Mo2ReSe6 (Cm)

The starting structure is that of MoSe2 (R3m), with 1/3 of the Mo replaced by Re in one ordered arrangement.

How was it computed?
We optimised the atoms and lattice with plane-wave r2SCAN+D3(BJ) in our DFT code, keeping the symmetry. We then ran the hybrid HSE06+D3(BJ) (our DFT code) on the result. For comparison we relaxed it with rVV10 (our DFT code).

Computing times, on virtual CPUs of a shared AMD EPYC server
Method | k-points | One run
r2SCAN+D3(BJ) (our DFT code) | 10×5×10 | 2.4 min on 2 CPUs
r2SCAN+D3(BJ) (VASP) | 10×5×10 | not given
rVV10 (our DFT code) | 10×5×10 | 2.9 min on 1 CPU
r2SCAN+SOC (our DFT code) | 10×5×10 | 3.1 min on 6 CPUs
MS-B86bl (VASP) | 10×5×10 | not given
HSE06+D3(BJ) (our DFT code) | 10×5×10 | 2.2 min on 16 CPUs
One run is the wall time to compute the 9-atom cell from scratch, at fixed geometry with those k-points, plus any analysis of its bands, orbitals and charges, which differs between methods.

HSE06+D3(BJ) tends to make a metal's bands too wide and its moments too large, so a GGA is often nearer to measurement. The density of states is a broadened average over interpolated bands, and can be 20% or more from the value at the Fermi level itself. The k-mesh alone can make changes of about 3% in the density of states, so its trend here is hardly resolved.

Where are the atoms?
The crystal is monoclinic (Cm). Its primitive cell in JSON:
{"lattice_angstrom": [[0.0, 3.291, 0.0], [-1.9143, 0.0, 6.4397], [8.6589, -1.6455, 0.014]], "species": ["Se", "Se", "Se", "Se", "Se", "Se", "Mo", "Mo", "Re"], "fractional": [[0.1378, 0.2453, 0.2757], [0.0842, 0.7551, 0.1684], [0.8078, 0.2607, 0.6156], [0.7503, 0.7396, 0.5007], [0.4723, 0.2595, 0.9446], [0.4153, 0.7416, 0.8305], [0.2285, 0.0005, 0.457], [0.8882, 0.0006, 0.7764], [0.5493, 0.0001, 0.0986]]}

What does the calculation predict?
Formation energy (eV/atom): r2SCAN+D3(BJ) gives −0.548, rVV10 gives −0.404
Volume per atom (Å³): r2SCAN+D3(BJ) gives 20.40, rVV10 gives 21.20
Density of states at E_F (states/eV per atom): r2SCAN+D3(BJ) gives 0.43, HSE06+D3(BJ) gives 0.30, rVV10 gives 0.52

It has no band gap in r2SCAN+D3(BJ), and the states at the Fermi level are mainly Mo d and Re d. It has none in HSE06+D3(BJ) either.